Magnetic moments of Ba3Rh2MnO9 (P63/mmc)

The starting structure is that of Ba3LuIr2O9 (P63/mmc), with Lu replaced by Mn, and Ir replaced by Rh.

VASP relaxed the atoms and the lattice in PBE+U, with PBE PAW potentials (O, Mn_pv, Rh_pv, Ba_sv_GW), a 520 eV cutoff, Gaussian smearing of 0.05 eV, U = 3.9 eV on Mn d and 5×5×2 k-points along the computed cell's own vectors. r2SCAN was run once at that geometry, with no U, from the same starting spins. The spins are collinear and spin–orbit coupling is left out, so no moment has an orbital part. An atom's moment is the part within a sphere round it, so the atoms' moments needn't add up to the cell's. In a test, such moments on V to Ni lay typically 0.2 to 0.4 μB from measured ordered moments. In a test, a search of spin orders like the one below ended with antiparallel spins for three in four known antiferromagnets, and with parallel ones for seven in eight ferromagnets.

Computing times, on virtual CPUs of a shared server
Method | k-points | Work | Runs | Total CPU time
PBE+U (VASP) | 5×5×2 | 1 cell of 30 atoms, relaxed | 10 | 25 h
r2SCAN (VASP) | 5×5×2 | 1 cell of 30 atoms, fixed geometry | 1 | 1.9 h
A total includes any relaxation, mostly from another method's geometry, and further runs for band edges, spin states, other properties or references, whose cells and meshes can differ.

In a metal, r2SCAN tends to overstate moments. The PBE+U formation energy is against the pure elements, each relaxed by the same method but with no U on Mn. It includes the fitted corrections of Wang et al. (2021) that the Materials Project uses: −0.687 eV for each O and −1.668 eV for each Mn. In a test on known compounds, such values lay typically 0.05 eV per atom from measured enthalpies, and over 0.18 in one case of ten. It doesn't show whether the crystal is stable against other compounds.

The crystal is hexagonal (P63/mmc). Its 30-atom cell in JSON:
{"lattice_angstrom": [[5.8194, 0.0, 0.0], [-2.9097, 5.0397, 0.0], [0.0, 0.0, 14.3755]], "species": ["O", "O", "O", "O", "O", "O", "O", "O", "O", "O", "O", "O", "O", "O", "O", "O", "O", "O", "Mn", "Mn", "Rh", "Rh", "Rh", "Rh", "Ba", "Ba", "Ba", "Ba", "Ba", "Ba"], "fractional": [[0.3347, 0.1674, 0.915], [0.3347, 0.1674, 0.585], [0.1674, 0.3347, 0.415], [0.5182, 0.0365, 0.75], [0.8326, 0.6653, 0.915], [0.4818, 0.5182, 0.25], [0.1674, 0.8326, 0.415], [0.6653, 0.8326, 0.085], [0.8326, 0.6653, 0.585], [0.0365, 0.5182, 0.25], [0.6653, 0.8326, 0.415], [0.4818, 0.9635, 0.25], [0.1674, 0.8326, 0.085], [0.8326, 0.1674, 0.915], [0.1674, 0.3347, 0.085], [0.9635, 0.4818, 0.75], [0.8326, 0.1674, 0.585], [0.5182, 0.4818, 0.75], [0.0, 0.0, 0.5], [0.0, 0.0, 0.0], [0.3333, 0.6667, 0.1541], [0.6667, 0.3333, 0.8459], [0.6667, 0.3333, 0.6541], [0.3333, 0.6667, 0.3459], [0.3333, 0.6667, 0.5895], [0.6667, 0.3333, 0.0895], [0.3333, 0.6667, 0.9105], [0.0, 0.0, 0.75], [0.6667, 0.3333, 0.4105], [0.0, 0.0, 0.25]]}

Spin moments in μB, in the same order of atoms:
PBE+U: 0.17 −0.17 −0.17 0.00 0.17 0.00 −0.17 0.17 −0.17 0.00 −0.17 0.00 0.17 0.17 0.17 0.00 −0.17 0.00 4.29 −4.29 0.62 0.62 −0.62 −0.62 0.00 0.00 0.00 0.00 0.00 0.00
r2SCAN: 0.17 −0.17 −0.17 0.00 0.17 0.00 −0.17 0.17 −0.17 0.00 −0.17 0.00 0.17 0.17 0.17 0.00 −0.17 0.00 3.94 −3.94 0.67 0.67 −0.68 −0.68 0.00 0.00 0.00 0.00 0.00 0.00

Property | Method and value
Net spin moment of the 30-atom cell | PBE+U gives 0.00 μB, r2SCAN gives 0.00 μB
Formation energy | PBE+U gives −2.200 eV/atom
Volume | PBE+U gives 14.05 Å³ per atom

In PBE+U the state given has antiparallel spins that cancel, and no gap or one of under 0.1 eV. Its spins started with sizes of 5 μB on Mn and 1 μB on Rh. The crystal was first relaxed from a start with parallel spins, and two other patterns of signs were then tried at that geometry. The lower lay 12 meV per atom of Mn or Rh below the first state, so it was relaxed in its turn and is the one given. The first had parallel spins, with a net moment of 11.62 μB for this cell. An order that wasn't tried may lie lower. The relaxation kept the symmetry of the atoms and their starting spins. Any distortions of under 0.02 Å were then averaged out.